Crystal record: Bi3SbSeTe5 (R3m)

The starting structure is that of Bi2Te3 (R-3m), with 1/4 of the Bi replaced by Sb and 1/6 of the Te replaced by Se in one ordered arrangement.

HSE06+D3: hybrid DFT (VASP), gave the structure
r2SCAN+D3(BJ): meta-GGA DFT (VASP), relaxed for itself
PET-OMat-S+D3(BJ): machine-learned potential, relaxed for itself

Computing times, on virtual CPUs of a shared Intel Xeon server
Method | k-points | One run
HSE06+D3 (VASP) | 3×3×3 | 6.8 min on 16 CPUs
r2SCAN+D3(BJ) (VASP) | 6×6×6 | 3.4 min on 4 CPUs
mBEEF (VASP) | 6×6×6 | 5.9 min on 2 CPUs
r2SCAN+D4 (VASP) | 6×6×6 | 14 min on 1 CPU
B1WC (VASP) | 3×3×3 | 3.1 min on 16 CPUs
PET-OMat-S+D3(BJ) | n/a | under 1 s on 1 CPU
One run is the wall time to compute the 10-atom cell from scratch, at fixed geometry with those k-points, plus any analysis of its bands, orbitals and charges, which differs between methods. Semilocal runs correct the energies, forces and stresses of HSE06+D3 (VASP) for a coarse k-mesh, and a single run's time leaves them out.

Spin-orbit coupling is left out of the properties listed below, though the crystal holds Bi, Sb and Te. HSE06+D3 (VASP): In tests on layered crystals, this functional mostly had a layer's own lattice within 1%, but put the layers 2 to 3% too far apart. The HSE06+D3 k-mesh is coarse, which can put its gap about 0.1 eV off.

The crystal is trigonal (R3m). Its primitive cell in POSCAR format:
Bi3SbSeTe5
1.0
4.3053 0 0
2.1526 -3.7285 0
-2.1526 1.2428 -20.5166
Se Sb Te Bi
1 1 5 3
Direct
0.608 0.608 0.824
0.8015 0.8015 0.4046
0.9982 0.9982 0.9945
0.8947 0.8947 0.6842
0.1079 0.1079 0.3237
0.4994 0.4994 0.4983
0.3935 0.3935 0.1805
0.6986 0.6986 0.0958
0.2 0.2 0.6
0.2981 0.2981 0.8944

Property | Method and value
Band gap (eV) | HSE06+D3 gives 0.77, r2SCAN+D3(BJ) gives 0.59
Formation energy (eV/atom) | r2SCAN+D3(BJ) gives −0.252, PET-OMat-S+D3(BJ) gives −0.218
Volume per atom (Å³) | HSE06+D3 gives 32.93, r2SCAN+D3(BJ) gives 33.30, PET-OMat-S+D3(BJ) gives 32.51
Bulk modulus (GPa) | PET-OMat-S+D3(BJ) gives 34

In HSE06+D3 the gap is direct; the valence edge is mainly Te p. Rev-vdW-DF2 in the program VASP disagrees on the band gap, giving 0.23 eV. The tight-binding model GFN1-xTB disagrees on the volume per atom, giving 29.47 Å³.

At 0 K, PET-OMat-S+D3(BJ) finds no imaginary vibration in a supercell of 40 atoms.